Relaxed structures: Y4Pt3Ga

Biaxial strain was applied to Y4Pt3Ga in the (001) plane. Positive strain is tensile. Indices refer to the conventional cell of the ordered crystal (Pmm2). The atoms and the rest of the lattice relaxed, so that the only stress is the imposed one.

Y4Pt3Ga (Pmm2), relaxed in r2SCAN:
{"group": "Pmm2", "cell": {"a": 3.817, "b": 4.413, "c": 10.683}, "sites": [["Ga", "1d", 0.5, 0.5, 0.0625], ["Pt", "1a", 0, 0, 0.726], ["Pt", "1b", 0, 0.5, 0.5527], ["Pt", "1c", 0.5, 0, 0.2169], ["Y", "1a", 0, 0, 0.9991], ["Y", "1b", 0, 0.5, 0.2855], ["Y", "1c", 0.5, 0, 0.5004], ["Y", "1d", 0.5, 0.5, 0.7714]]}

Y4Pt3Ga (Pmm2), relaxed in PBEsol:
{"group": "Pmm2", "cell": {"a": 3.759, "b": 4.392, "c": 10.578}, "sites": [["Ga", "1d", 0.5, 0.5, 0.0631], ["Pt", "1a", 0, 0, 0.7251], ["Pt", "1b", 0, 0.5, 0.5533], ["Pt", "1c", 0.5, 0, 0.2162], ["Y", "1a", 0, 0, 0.9978], ["Y", "1b", 0, 0.5, 0.2865], ["Y", "1c", 0.5, 0, 0.5004], ["Y", "1d", 0.5, 0.5, 0.772]]}

Y4Pt3Ga (Pmm2), relaxed in HSE06:
{"group": "Pmm2", "cell": {"a": 3.774, "b": 4.468, "c": 10.692}, "sites": [["Ga", "1d", 0.5, 0.5, 0.0633], ["Pt", "1a", 0, 0, 0.7249], ["Pt", "1b", 0, 0.5, 0.5534], ["Pt", "1c", 0.5, 0, 0.2149], ["Y", "1a", 0, 0, 0.9987], ["Y", "1b", 0, 0.5, 0.2866], ["Y", "1c", 0.5, 0, 0.5018], ["Y", "1d", 0.5, 0.5, 0.7707]]}

Y4Pt3Ga (Pmm2), relaxed in HISS+SOC:
{"group": "Pmm2", "cell": {"a": 3.773, "b": 4.458, "c": 10.694}, "sites": [["Ga", "1d", 0.5, 0.5, 0.0656], ["Pt", "1a", 0, 0, 0.7236], ["Pt", "1b", 0, 0.5, 0.5549], ["Pt", "1c", 0.5, 0, 0.2122], ["Y", "1a", 0, 0, 0.9985], ["Y", "1b", 0, 0.5, 0.2871], ["Y", "1c", 0.5, 0, 0.5015], ["Y", "1d", 0.5, 0.5, 0.7709]]}

Y4Pt3Ga (Pmm2), -2% biaxial strain in the (001) plane, relaxed in r2SCAN:
{"group": "Pmm2", "cell": {"a": 3.74, "b": 4.326, "c": 10.936}, "sites": [["Ga", "1d", 0.5, 0.5, 0.0632], ["Pt", "1a", 0, 0, 0.7277], ["Pt", "1b", 0, 0.5, 0.5516], ["Pt", "1c", 0.5, 0, 0.2167], ["Y", "1a", 0, 0, 0.9976], ["Y", "1b", 0, 0.5, 0.2848], ["Y", "1c", 0.5, 0, 0.4993], ["Y", "1d", 0.5, 0.5, 0.7735]]}

Y4Pt3Ga (Pmm2), -2% biaxial strain in the (001) plane, relaxed in PBEsol:
{"group": "Pmm2", "cell": {"a": 3.683, "b": 4.304, "c": 10.82}, "sites": [["Ga", "1d", 0.5, 0.5, 0.0639], ["Pt", "1a", 0, 0, 0.7266], ["Pt", "1b", 0, 0.5, 0.5522], ["Pt", "1c", 0.5, 0, 0.2162], ["Y", "1a", 0, 0, 0.9961], ["Y", "1b", 0, 0.5, 0.286], ["Y", "1c", 0.5, 0, 0.4995], ["Y", "1d", 0.5, 0.5, 0.7739]]}

Y4Pt3Ga (Pmm2), -2% biaxial strain in the (001) plane, relaxed in HSE06:
{"group": "Pmm2", "cell": {"a": 3.698, "b": 4.378, "c": 10.927}, "sites": [["Ga", "1d", 0.5, 0.5, 0.064], ["Pt", "1a", 0, 0, 0.726], ["Pt", "1b", 0, 0.5, 0.5527], ["Pt", "1c", 0.5, 0, 0.2147], ["Y", "1a", 0, 0, 0.9976], ["Y", "1b", 0, 0.5, 0.2857], ["Y", "1c", 0.5, 0, 0.5004], ["Y", "1d", 0.5, 0.5, 0.7731]]}

Y4Pt3Ga (Pmm2), -2% biaxial strain in the (001) plane, relaxed in HISS+SOC:
{"group": "Pmm2", "cell": {"a": 3.698, "b": 4.369, "c": 10.939}, "sites": [["Ga", "1d", 0.5, 0.5, 0.0662], ["Pt", "1a", 0, 0, 0.7251], ["Pt", "1b", 0, 0.5, 0.554], ["Pt", "1c", 0.5, 0, 0.2119], ["Y", "1a", 0, 0, 0.9975], ["Y", "1b", 0, 0.5, 0.2863], ["Y", "1c", 0.5, 0, 0.5005], ["Y", "1d", 0.5, 0.5, 0.7728]]}

Y4Pt3Ga (Pmm2), -1% biaxial strain in the (001) plane, relaxed in r2SCAN:
{"group": "Pmm2", "cell": {"a": 3.778, "b": 4.37, "c": 10.802}, "sites": [["Ga", "1d", 0.5, 0.5, 0.0626], ["Pt", "1a", 0, 0, 0.7268], ["Pt", "1b", 0, 0.5, 0.5522], ["Pt", "1c", 0.5, 0, 0.2169], ["Y", "1a", 0, 0, 0.9984], ["Y", "1b", 0, 0.5, 0.2851], ["Y", "1c", 0.5, 0, 0.5], ["Y", "1d", 0.5, 0.5, 0.7724]]}

Y4Pt3Ga (Pmm2), -1% biaxial strain in the (001) plane, relaxed in PBEsol:
{"group": "Pmm2", "cell": {"a": 3.721, "b": 4.348, "c": 10.694}, "sites": [["Ga", "1d", 0.5, 0.5, 0.0633], ["Pt", "1a", 0, 0, 0.7258], ["Pt", "1b", 0, 0.5, 0.5527], ["Pt", "1c", 0.5, 0, 0.2164], ["Y", "1a", 0, 0, 0.997], ["Y", "1b", 0, 0.5, 0.2862], ["Y", "1c", 0.5, 0, 0.5001], ["Y", "1d", 0.5, 0.5, 0.7728]]}

Y4Pt3Ga (Pmm2), -1% biaxial strain in the (001) plane, relaxed in HSE06:
{"group": "Pmm2", "cell": {"a": 3.736, "b": 4.423, "c": 10.8}, "sites": [["Ga", "1d", 0.5, 0.5, 0.0635], ["Pt", "1a", 0, 0, 0.7255], ["Pt", "1b", 0, 0.5, 0.553], ["Pt", "1c", 0.5, 0, 0.2149], ["Y", "1a", 0, 0, 0.9982], ["Y", "1b", 0, 0.5, 0.2862], ["Y", "1c", 0.5, 0, 0.5013], ["Y", "1d", 0.5, 0.5, 0.7718]]}

Y4Pt3Ga (Pmm2), -1% biaxial strain in the (001) plane, relaxed in HISS+SOC:
{"group": "Pmm2", "cell": {"a": 3.736, "b": 4.413, "c": 10.807}, "sites": [["Ga", "1d", 0.5, 0.5, 0.0657], ["Pt", "1a", 0, 0, 0.7243], ["Pt", "1b", 0, 0.5, 0.5544], ["Pt", "1c", 0.5, 0, 0.2121], ["Y", "1a", 0, 0, 0.9981], ["Y", "1b", 0, 0.5, 0.2867], ["Y", "1c", 0.5, 0, 0.5012], ["Y", "1d", 0.5, 0.5, 0.7718]]}

Y4Pt3Ga (Pmm2), +1% biaxial strain in the (001) plane, relaxed in r2SCAN:
{"group": "Pmm2", "cell": {"a": 3.855, "b": 4.458, "c": 10.57}, "sites": [["Ga", "1d", 0.5, 0.5, 0.0626], ["Pt", "1a", 0, 0, 0.7251], ["Pt", "1b", 0, 0.5, 0.5535], ["Pt", "1c", 0.5, 0, 0.2165], ["Y", "1a", 0, 0, 0.9996], ["Y", "1b", 0, 0.5, 0.2858], ["Y", "1c", 0.5, 0, 0.5006], ["Y", "1d", 0.5, 0.5, 0.7707]]}

Y4Pt3Ga (Pmm2), +1% biaxial strain in the (001) plane, relaxed in PBEsol:
{"group": "Pmm2", "cell": {"a": 3.796, "b": 4.436, "c": 10.471}, "sites": [["Ga", "1d", 0.5, 0.5, 0.0632], ["Pt", "1a", 0, 0, 0.7242], ["Pt", "1b", 0, 0.5, 0.5541], ["Pt", "1c", 0.5, 0, 0.2158], ["Y", "1a", 0, 0, 0.9985], ["Y", "1b", 0, 0.5, 0.2868], ["Y", "1c", 0.5, 0, 0.5006], ["Y", "1d", 0.5, 0.5, 0.7712]]}

Y4Pt3Ga (Pmm2), +1% biaxial strain in the (001) plane, relaxed in HSE06:
{"group": "Pmm2", "cell": {"a": 3.811, "b": 4.512, "c": 10.587}, "sites": [["Ga", "1d", 0.5, 0.5, 0.0634], ["Pt", "1a", 0, 0, 0.724], ["Pt", "1b", 0, 0.5, 0.554], ["Pt", "1c", 0.5, 0, 0.2147], ["Y", "1a", 0, 0, 0.9991], ["Y", "1b", 0, 0.5, 0.287], ["Y", "1c", 0.5, 0, 0.5022], ["Y", "1d", 0.5, 0.5, 0.77]]}

Y4Pt3Ga (Pmm2), +1% biaxial strain in the (001) plane, relaxed in HISS+SOC:
{"group": "Pmm2", "cell": {"a": 3.812, "b": 4.502, "c": 10.576}, "sites": [["Ga", "1d", 0.5, 0.5, 0.066], ["Pt", "1a", 0, 0, 0.7225], ["Pt", "1b", 0, 0.5, 0.5556], ["Pt", "1c", 0.5, 0, 0.212], ["Y", "1a", 0, 0, 0.9988], ["Y", "1b", 0, 0.5, 0.2876], ["Y", "1c", 0.5, 0, 0.5017], ["Y", "1d", 0.5, 0.5, 0.7703]]}

Y4Pt3Ga (Pmm2), +2% biaxial strain in the (001) plane, relaxed in r2SCAN:
{"group": "Pmm2", "cell": {"a": 3.893, "b": 4.503, "c": 10.465}, "sites": [["Ga", "1d", 0.5, 0.5, 0.0633], ["Pt", "1a", 0, 0, 0.7241], ["Pt", "1b", 0, 0.5, 0.5543], ["Pt", "1c", 0.5, 0, 0.2156], ["Y", "1a", 0, 0, 0], ["Y", "1b", 0, 0.5, 0.2862], ["Y", "1c", 0.5, 0, 0.5007], ["Y", "1d", 0.5, 0.5, 0.7701]]}

Y4Pt3Ga (Pmm2), +2% biaxial strain in the (001) plane, relaxed in PBEsol:
{"group": "Pmm2", "cell": {"a": 3.834, "b": 4.48, "c": 10.371}, "sites": [["Ga", "1d", 0.5, 0.5, 0.0637], ["Pt", "1a", 0, 0, 0.7233], ["Pt", "1b", 0, 0.5, 0.5549], ["Pt", "1c", 0.5, 0, 0.2151], ["Y", "1a", 0, 0, 0.999], ["Y", "1b", 0, 0.5, 0.2871], ["Y", "1c", 0.5, 0, 0.5007], ["Y", "1d", 0.5, 0.5, 0.7707]]}

Y4Pt3Ga (Pmm2), +2% biaxial strain in the (001) plane, relaxed in HSE06:
{"group": "Pmm2", "cell": {"a": 3.849, "b": 4.557, "c": 10.473}, "sites": [["Ga", "1d", 0.5, 0.5, 0.064], ["Pt", "1a", 0, 0, 0.7226], ["Pt", "1b", 0, 0.5, 0.5551], ["Pt", "1c", 0.5, 0, 0.2143], ["Y", "1a", 0, 0, 0.9992], ["Y", "1b", 0, 0.5, 0.2877], ["Y", "1c", 0.5, 0, 0.5021], ["Y", "1d", 0.5, 0.5, 0.7695]]}

Y4Pt3Ga (Pmm2), +2% biaxial strain in the (001) plane, relaxed in HISS+SOC:
{"group": "Pmm2", "cell": {"a": 3.849, "b": 4.547, "c": 10.46}, "sites": [["Ga", "1d", 0.5, 0.5, 0.0668], ["Pt", "1a", 0, 0, 0.7212], ["Pt", "1b", 0, 0.5, 0.5566], ["Pt", "1c", 0.5, 0, 0.2114], ["Y", "1a", 0, 0, 0.9988], ["Y", "1b", 0, 0.5, 0.2881], ["Y", "1c", 0.5, 0, 0.5016], ["Y", "1d", 0.5, 0.5, 0.7699]]}

Y4Pt3Ga (Pmm2), +2% biaxial strain in the (001) plane, other dimensions held, relaxed in r2SCAN:
{"group": "Pmm2", "cell": {"a": 3.893, "b": 4.503, "c": 10.681}, "sites": [["Ga", "1d", 0.5, 0.5, 0.0636], ["Pt", "1a", 0, 0, 0.7246], ["Pt", "1b", 0, 0.5, 0.5537], ["Pt", "1c", 0.5, 0, 0.2155], ["Y", "1a", 0, 0, 0.0003], ["Y", "1b", 0, 0.5, 0.2861], ["Y", "1c", 0.5, 0, 0.5014], ["Y", "1d", 0.5, 0.5, 0.7693]]}

Y4Pt3Ga (Pmm2), +2% biaxial strain in the (001) plane, other dimensions held, relaxed in PBEsol:
{"group": "Pmm2", "cell": {"a": 3.834, "b": 4.48, "c": 10.578}, "sites": [["Ga", "1d", 0.5, 0.5, 0.0642], ["Pt", "1a", 0, 0, 0.7236], ["Pt", "1b", 0, 0.5, 0.5544], ["Pt", "1c", 0.5, 0, 0.2148], ["Y", "1a", 0, 0, 0.9991], ["Y", "1b", 0, 0.5, 0.2871], ["Y", "1c", 0.5, 0, 0.5015], ["Y", "1d", 0.5, 0.5, 0.7698]]}

Y4Pt3Ga (Pmm2), +2% biaxial strain in the (001) plane, other dimensions held, relaxed in HSE06:
{"group": "Pmm2", "cell": {"a": 3.849, "b": 4.557, "c": 10.693}, "sites": [["Ga", "1d", 0.5, 0.5, 0.0642], ["Pt", "1a", 0, 0, 0.7235], ["Pt", "1b", 0, 0.5, 0.5542], ["Pt", "1c", 0.5, 0, 0.2135], ["Y", "1a", 0, 0, 0.9999], ["Y", "1b", 0, 0.5, 0.2871], ["Y", "1c", 0.5, 0, 0.5032], ["Y", "1d", 0.5, 0.5, 0.7687]]}

Y4Pt3Ga (Pmm2), +2% biaxial strain in the (001) plane, other dimensions held, relaxed in HISS+SOC:
{"group": "Pmm2", "cell": {"a": 3.849, "b": 4.547, "c": 10.692}, "sites": [["Ga", "1d", 0.5, 0.5, 0.0671], ["Pt", "1a", 0, 0, 0.722], ["Pt", "1b", 0, 0.5, 0.5558], ["Pt", "1c", 0.5, 0, 0.2104], ["Y", "1a", 0, 0, 0.9997], ["Y", "1b", 0, 0.5, 0.2877], ["Y", "1c", 0.5, 0, 0.5029], ["Y", "1d", 0.5, 0.5, 0.7689]]}
